MgCdCo2O4 (R3m)

This crystal was modelled from MgCdZn2O4 (R3m; itself made from ZnO by substitution) by replacing Zn by Co.

We optimised the atoms and lattice with plane-wave PBEsol in VASP, keeping the symmetry. For comparison we relaxed it with the machine-learned potential PET-OMat-S.

Computing times, on virtual CPUs of a shared server
Method | k-points | One run
PBEsol (VASP) | 12×12×12 | 2.5 min on 12 CPUs
PET-OMat-S | n/a | under 1 s on 1 CPU
One run is the wall time to compute the 8-atom cell from scratch, at fixed geometry with those k-points, plus any analysis of its bands, orbitals and charges, which differs between methods.

The density of states is a broadened average over interpolated bands, and can be 20% or more from the value at the Fermi level itself. PBEsol often misses the gap of magnetic compounds like this one. The spins were started parallel, and another order may lie lower.

The crystal is trigonal (R3m). Its primitive cell in fractional coordinates:
a, b, c = 3.247, 3.247, 10.939 Å; α, β, γ = 90°, 98.54°, 120°
O 0.6342 0.3171 0.9513
O 0.1404 0.5702 0.7105
O 0.6026 0.8013 0.4039
O 0.1211 0.0605 0.1816
Mg 0.5103 0.2552 0.7655
Co 0.0023 0.0012 0.0035
Co 0.4855 0.7428 0.2283
Cd 0.0036 0.5018 0.5054

Property | PBEsol | PET-OMat-S
Formation energy (eV/atom) | −1.208 | n/a
Spin moment per atom (μB) | 0.73 | n/a
Volume per atom (Å³) | 12.30 | 13.36
Bulk modulus (GPa) | n/a | 111
Density of states at E_F (states/eV per atom) | 0.56 | n/a

It has no band gap in PBEsol, and the states at the Fermi level are mainly Co d.

At 0 K, PET-OMat-S finds no imaginary vibration in a supercell of 32 atoms.